Crystal record: Rb4HfS4 (I-42m)

The starting structure is a calculated one, made by putting other elements into a structure from the Materials Project or the Crystallography Open Database and relaxing it with the learned potential PET-OMat.

HSE06: hybrid DFT (VASP), gave the structure
r2SCAN: meta-GGA DFT (VASP), relaxed for itself
PET-OMat-S: machine-learned potential, relaxed for itself

Computing times, on virtual CPUs of a shared Intel Xeon server
Method | k-points | One run
HSE06 (VASP) | 2×2×2 | not given
r2SCAN (VASP) | 4×4×4 | not given
MS2 (GPAW) | 4×4×4 | 6.5 min on 2 CPUs
rMGGAC (VASP) | 4×4×4 | not given
DSH (VASP) | 3×3×3 | not given
PET-OMat-S | n/a | under 1 s on 1 CPU
One run is the wall time to compute the 9-atom cell from scratch, at fixed geometry with those k-points, plus any analysis of its bands, orbitals and charges, which differs between methods. One run of DSH (VASP) leaves out the run for its permittivity. Semilocal runs correct the energies, forces and stresses of HSE06 (VASP) for a coarse k-mesh, and a single run's time leaves them out.

A machine-learned potential finds that this structure, once disturbed, distorts and gains at least 46 meV per atom. The formation energy's elemental references include the S8 molecule. The HSE06 k-mesh is coarse, which can put its gap about 0.05 eV off.

Band gap (eV): HSE06 gives 3.31, r2SCAN gives 2.83
Formation energy (eV/atom): HSE06 gives −1.412, r2SCAN gives −1.514, PET-OMat-S gives −1.321
Volume per atom (Å³): HSE06 gives 45.96, r2SCAN gives 44.94, PET-OMat-S gives 46.74
Harmonic-mean electron mass (m_e): r2SCAN gives 0.612
Harmonic-mean hole mass (m_e): r2SCAN gives 2.94

In HSE06 the gap is indirect; the valence edge is mainly S p; the conduction edge is mainly S s and Rb s. The hybrid DSH in the program VASP disagrees on the band gap, giving 5.06 eV. Local-orbital LDA in the program SIESTA disagrees on the volume per atom, giving 38.54 Å³.

At 0 K, local-orbital LDA in the program SIESTA finds almost no stiffness against one strain.

The crystal is tetragonal (I-42m). Its primitive cell in extended XYZ format, in Å:
9
Lattice="-3.9235 3.9235 6.7181 3.9235 -3.9235 6.7181 3.9235 3.9235 -6.7181" pbc="T T T"
S -2.545 2.545 8.111
S 2.545 2.545 5.326
S 2.545 -2.545 8.111
S 1.378 1.378 -1.393
Rb 3.924 0 0
Rb 0 3.924 0
Rb 0 0 3.978
Rb 0 0 9.458
Hf 0 0 0